Monoclinic Cu4HfZrTe6 from first principles

Cu4HfZrTe6 was derived from Cu2HfTe3 (C2/m) by replacing 50% of the Hf by Zr in an ordered pattern.

Method
GPAW relaxed the cell in PBEsol, with GPAW's PBE PAW data sets, plane waves to 550 eV, Gaussian smearing of 0.1 eV. That geometry also served for r2SCAN (VASP). A copy was also relaxed with the machine-learned potential MACE-MPA-0.

Computing times, on virtual CPUs of a shared Intel Xeon server
Method | k-points | One run
PBEsol (GPAW) | 8×5×8 | 7.6 min on 8 CPUs
r2SCAN (VASP) | 8×5×8 | not given
MACE-MPA-0 | n/a | under 1 s on 1 CPU
One run is the wall time to compute the 12-atom cell from scratch, at fixed geometry with those k-points, plus any analysis of its bands, orbitals and charges, which differs between methods.

The density of states is a broadened average over interpolated bands, and can be 20% or more from the value at the Fermi level itself.

Properties
Formation energy (eV/atom): PBEsol gives −0.489, MACE-MPA-0 gives −0.513
Volume per atom (Å³): PBEsol gives 23.88, MACE-MPA-0 gives 25.63
Bulk modulus (GPa): MACE-MPA-0 gives 31
Density of states within 0.4 eV of E_F (states/eV per atom): PBEsol gives 0.13, r2SCAN gives 0.09

It has no band gap in PBEsol.

Stability
At 0 K, MACE-MPA-0 finds no imaginary vibration in a supercell of 24 atoms.

Structure
The crystal is monoclinic (Cm). Its primitive cell in POSCAR format:
Cu4HfZrTe6
1.0
0 4.0067 0
-1.0291 0 7.1138
10.0542 -2.0034 -0.0028
Cu Te Zr Hf
4 6 1 1
Direct
0.0493 0.1479 0.0986
0.9517 0.8514 0.9034
0.2858 0.5755 0.5717
0.713 0.4244 0.4261
0.0804 0.8129 0.1607
0.9209 0.1878 0.8417
0.2493 0.2163 0.4986
0.7499 0.784 0.4998
0.4164 0.6316 0.8328
0.583 0.3673 0.166
0.3545 0.9494 0.7091
0.6458 0.0516 0.2915